Relaxed structures: K2AuBr2Cl2

Biaxial strain was applied to K2AuBr2Cl2 in the (001) plane. Positive strain is tensile. Indices refer to the conventional cell of the ordered crystal (Cmmm). The atoms and the rest of the lattice relaxed, so that the only stress is the imposed one.

K2AuBr2Cl2 (Cmmm), relaxed in vdW-DF3-opt1 (Quantum ESPRESSO):
{"group": "Cmmm", "cell": {"a": 9.602, "b": 10.617, "c": 4.066}, "sites": [["Au", "2a", 0, 0, 0], ["Br", "4g", 0.2307, 0.5, 0], ["Cl", "4i", 0, 0.2286, 0], ["K", "4f", 0.25, 0.25, 0.5]]}

K2AuBr2Cl2 (Cmmm), relaxed in optB86b-vdW (VASP):
{"group": "Cmmm", "cell": {"a": 9.69, "b": 10.71, "c": 4.102}, "sites": [["Au", "2a", 0, 0, 0], ["Br", "4g", 0.2315, 0.5, 0], ["Cl", "4i", 0, 0.2277, 0], ["K", "4f", 0.25, 0.25, 0.5]]}

K2AuBr2Cl2 (Cmmm), relaxed in r2SCAN+D4+SOC (our DFT code):
{"group": "Cmmm", "cell": {"a": 9.773, "b": 10.721, "c": 4.124}, "sites": [["Au", "2a", 0, 0, 0], ["Br", "4g", 0.2356, 0.5, 0], ["Cl", "4i", 0, 0.2261, 0], ["K", "4f", 0.25, 0.25, 0.5]]}

K2AuBr2Cl2 (Cmmm), relaxed in HISS+SOC (our DFT code):
{"group": "Cmmm", "cell": {"a": 9.951, "b": 10.733, "c": 4.22}, "sites": [["Au", "2a", 0, 0, 0], ["Br", "4g", 0.2413, 0.5, 0], ["Cl", "4i", 0, 0.2234, 0], ["K", "4f", 0.25, 0.25, 0.5]]}

K2AuBr2Cl2 (Cmmm), -0.5% biaxial strain in the (001) plane, relaxed in r2SCAN (our DFT code):
{"group": "Cmmm", "cell": {"a": 9.808, "b": 10.728, "c": 4.177}, "sites": [["Au", "2a", 0, 0, 0], ["Br", "4g", 0.2365, 0.5, 0], ["Cl", "4i", 0, 0.2264, 0], ["K", "4f", 0.25, 0.25, 0.5]]}

K2AuBr2Cl2 (Cmmm), -0.5% biaxial strain in the (001) plane, relaxed in PBEsol (our DFT code):
{"group": "Cmmm", "cell": {"a": 9.709, "b": 10.542, "c": 4.18}, "sites": [["Au", "2a", 0, 0, 0], ["Br", "4g", 0.2362, 0.5, 0], ["Cl", "4i", 0, 0.2285, 0], ["K", "4f", 0.25, 0.25, 0.5]]}

K2AuBr2Cl2 (Cmmm), -0.5% biaxial strain in the (001) plane, relaxed in vdW-DF3-opt1 (Quantum ESPRESSO):
{"group": "Cmmm", "cell": {"a": 9.554, "b": 10.564, "c": 4.079}, "sites": [["Au", "2a", 0, 0, 0], ["Br", "4g", 0.2293, 0.5, 0], ["Cl", "4i", 0, 0.2294, 0], ["K", "4f", 0.25, 0.25, 0.5]]}

K2AuBr2Cl2 (Cmmm), -0.5% biaxial strain in the (001) plane, relaxed in optB86b-vdW (VASP):
{"group": "Cmmm", "cell": {"a": 9.642, "b": 10.657, "c": 4.114}, "sites": [["Au", "2a", 0, 0, 0], ["Br", "4g", 0.23, 0.5, 0], ["Cl", "4i", 0, 0.2284, 0], ["K", "4f", 0.25, 0.25, 0.5]]}

K2AuBr2Cl2 (Cmmm), -0.5% biaxial strain in the (001) plane, relaxed in r2SCAN+D4+SOC (our DFT code):
{"group": "Cmmm", "cell": {"a": 9.725, "b": 10.665, "c": 4.136}, "sites": [["Au", "2a", 0, 0, 0], ["Br", "4g", 0.2343, 0.5, 0], ["Cl", "4i", 0, 0.2269, 0], ["K", "4f", 0.25, 0.25, 0.5]]}

K2AuBr2Cl2 (Cmmm), -0.5% biaxial strain in the (001) plane, relaxed in HSE06 (our DFT code):
{"group": "Cmmm", "cell": {"a": 9.949, "b": 10.753, "c": 4.272}, "sites": [["Au", "2a", 0, 0, 0], ["Br", "4g", 0.2408, 0.5, 0], ["Cl", "4i", 0, 0.225, 0], ["K", "4f", 0.25, 0.25, 0.5]]}

K2AuBr2Cl2 (Cmmm), -1% biaxial strain in the (001) plane, relaxed in r2SCAN (our DFT code):
{"group": "Cmmm", "cell": {"a": 9.759, "b": 10.674, "c": 4.189}, "sites": [["Au", "2a", 0, 0, 0], ["Br", "4g", 0.2352, 0.5, 0], ["Cl", "4i", 0, 0.2273, 0], ["K", "4f", 0.25, 0.25, 0.5]]}

K2AuBr2Cl2 (Cmmm), -1% biaxial strain in the (001) plane, relaxed in PBEsol (our DFT code):
{"group": "Cmmm", "cell": {"a": 9.66, "b": 10.489, "c": 4.193}, "sites": [["Au", "2a", 0, 0, 0], ["Br", "4g", 0.2349, 0.5, 0], ["Cl", "4i", 0, 0.2294, 0], ["K", "4f", 0.25, 0.25, 0.5]]}

K2AuBr2Cl2 (Cmmm), -1% biaxial strain in the (001) plane, relaxed in vdW-DF3-opt1 (Quantum ESPRESSO):
{"group": "Cmmm", "cell": {"a": 9.506, "b": 10.511, "c": 4.093}, "sites": [["Au", "2a", 0, 0, 0], ["Br", "4g", 0.228, 0.5, 0], ["Cl", "4i", 0, 0.2303, 0], ["K", "4f", 0.25, 0.25, 0.5]]}

K2AuBr2Cl2 (Cmmm), -1% biaxial strain in the (001) plane, relaxed in optB86b-vdW (VASP):
{"group": "Cmmm", "cell": {"a": 9.593, "b": 10.603, "c": 4.127}, "sites": [["Au", "2a", 0, 0, 0], ["Br", "4g", 0.2287, 0.5, 0], ["Cl", "4i", 0, 0.2292, 0], ["K", "4f", 0.25, 0.25, 0.5]]}

K2AuBr2Cl2 (Cmmm), -1% biaxial strain in the (001) plane, relaxed in r2SCAN+D4+SOC (our DFT code):
{"group": "Cmmm", "cell": {"a": 9.676, "b": 10.612, "c": 4.149}, "sites": [["Au", "2a", 0, 0, 0], ["Br", "4g", 0.233, 0.5, 0], ["Cl", "4i", 0, 0.2278, 0], ["K", "4f", 0.25, 0.25, 0.5]]}

K2AuBr2Cl2 (Cmmm), -1% biaxial strain in the (001) plane, relaxed in HSE06 (our DFT code):
{"group": "Cmmm", "cell": {"a": 9.899, "b": 10.699, "c": 4.283}, "sites": [["Au", "2a", 0, 0, 0], ["Br", "4g", 0.2396, 0.5, 0], ["Cl", "4i", 0, 0.226, 0], ["K", "4f", 0.25, 0.25, 0.5]]}

K2AuBr2Cl2 (Cmmm), -1.5% biaxial strain in the (001) plane, relaxed in r2SCAN (our DFT code):
{"group": "Cmmm", "cell": {"a": 9.71, "b": 10.62, "c": 4.202}, "sites": [["Au", "2a", 0, 0, 0], ["Br", "4g", 0.2339, 0.5, 0], ["Cl", "4i", 0, 0.2282, 0], ["K", "4f", 0.25, 0.25, 0.5]]}

K2AuBr2Cl2 (Cmmm), -1.5% biaxial strain in the (001) plane, relaxed in PBEsol (our DFT code):
{"group": "Cmmm", "cell": {"a": 9.611, "b": 10.436, "c": 4.206}, "sites": [["Au", "2a", 0, 0, 0], ["Br", "4g", 0.2336, 0.5, 0], ["Cl", "4i", 0, 0.2304, 0], ["K", "4f", 0.25, 0.25, 0.5]]}

K2AuBr2Cl2 (Cmmm), -1.5% biaxial strain in the (001) plane, relaxed in vdW-DF3-opt1 (Quantum ESPRESSO):
{"group": "Cmmm", "cell": {"a": 9.458, "b": 10.458, "c": 4.109}, "sites": [["Au", "2a", 0, 0, 0], ["Br", "4g", 0.2267, 0.5, 0], ["Cl", "4i", 0, 0.2311, 0], ["K", "4f", 0.25, 0.25, 0.5]]}

K2AuBr2Cl2 (Cmmm), -1.5% biaxial strain in the (001) plane, relaxed in optB86b-vdW (VASP):
{"group": "Cmmm", "cell": {"a": 9.545, "b": 10.549, "c": 4.14}, "sites": [["Au", "2a", 0, 0, 0], ["Br", "4g", 0.2274, 0.5, 0], ["Cl", "4i", 0, 0.2301, 0], ["K", "4f", 0.25, 0.25, 0.5]]}

K2AuBr2Cl2 (Cmmm), -1.5% biaxial strain in the (001) plane, relaxed in r2SCAN+D4+SOC (our DFT code):
{"group": "Cmmm", "cell": {"a": 9.627, "b": 10.558, "c": 4.162}, "sites": [["Au", "2a", 0, 0, 0], ["Br", "4g", 0.2317, 0.5, 0], ["Cl", "4i", 0, 0.2287, 0], ["K", "4f", 0.25, 0.25, 0.5]]}

K2AuBr2Cl2 (Cmmm), -1.5% biaxial strain in the (001) plane, relaxed in HSE06 (our DFT code):
{"group": "Cmmm", "cell": {"a": 9.849, "b": 10.644, "c": 4.294}, "sites": [["Au", "2a", 0, 0, 0], ["Br", "4g", 0.2384, 0.5, 0], ["Cl", "4i", 0, 0.2269, 0], ["K", "4f", 0.25, 0.25, 0.5]]}

K2AuBr2Cl2 (Cmmm), -1.5% biaxial strain in the (001) plane, relaxed in HISS+SOC (our DFT code):
{"group": "Cmmm", "cell": {"a": 9.796, "b": 10.577, "c": 4.254}, "sites": [["Au", "2a", 0, 0, 0], ["Br", "4g", 0.2376, 0.5, 0], ["Cl", "4i", 0, 0.2264, 0], ["K", "4f", 0.25, 0.25, 0.5]]}

K2AuBr2Cl2 (Cmmm), -1.5% biaxial strain in the (001) plane, other dimensions held, relaxed in r2SCAN (our DFT code):
{"group": "Cmmm", "cell": {"a": 9.71, "b": 10.62, "c": 4.165}, "sites": [["Au", "2a", 0, 0, 0], ["Br", "4g", 0.2339, 0.5, 0], ["Cl", "4i", 0, 0.2282, 0], ["K", "4f", 0.25, 0.25, 0.5]]}

K2AuBr2Cl2 (Cmmm), -1.5% biaxial strain in the (001) plane, other dimensions held, relaxed in PBEsol (our DFT code):
{"group": "Cmmm", "cell": {"a": 9.611, "b": 10.436, "c": 4.168}, "sites": [["Au", "2a", 0, 0, 0], ["Br", "4g", 0.2336, 0.5, 0], ["Cl", "4i", 0, 0.2304, 0], ["K", "4f", 0.25, 0.25, 0.5]]}

K2AuBr2Cl2 (Cmmm), -1.5% biaxial strain in the (001) plane, other dimensions held, relaxed in vdW-DF3-opt1 (Quantum ESPRESSO):
{"group": "Cmmm", "cell": {"a": 9.458, "b": 10.458, "c": 4.066}, "sites": [["Au", "2a", 0, 0, 0], ["Br", "4g", 0.2264, 0.5, 0], ["Cl", "4i", 0, 0.231, 0], ["K", "4f", 0.25, 0.25, 0.5]]}

K2AuBr2Cl2 (Cmmm), -1.5% biaxial strain in the (001) plane, other dimensions held, relaxed in optB86b-vdW (VASP):
{"group": "Cmmm", "cell": {"a": 9.545, "b": 10.549, "c": 4.102}, "sites": [["Au", "2a", 0, 0, 0], ["Br", "4g", 0.2273, 0.5, 0], ["Cl", "4i", 0, 0.23, 0], ["K", "4f", 0.25, 0.25, 0.5]]}

K2AuBr2Cl2 (Cmmm), -1.5% biaxial strain in the (001) plane, other dimensions held, relaxed in r2SCAN+D4+SOC (our DFT code):
{"group": "Cmmm", "cell": {"a": 9.627, "b": 10.558, "c": 4.124}, "sites": [["Au", "2a", 0, 0, 0], ["Br", "4g", 0.2316, 0.5, 0], ["Cl", "4i", 0, 0.2286, 0], ["K", "4f", 0.25, 0.25, 0.5]]}

K2AuBr2Cl2 (Cmmm), -1.5% biaxial strain in the (001) plane, other dimensions held, relaxed in HSE06 (our DFT code):
{"group": "Cmmm", "cell": {"a": 9.849, "b": 10.644, "c": 4.261}, "sites": [["Au", "2a", 0, 0, 0], ["Br", "4g", 0.2384, 0.5, 0], ["Cl", "4i", 0, 0.2269, 0], ["K", "4f", 0.25, 0.25, 0.5]]}
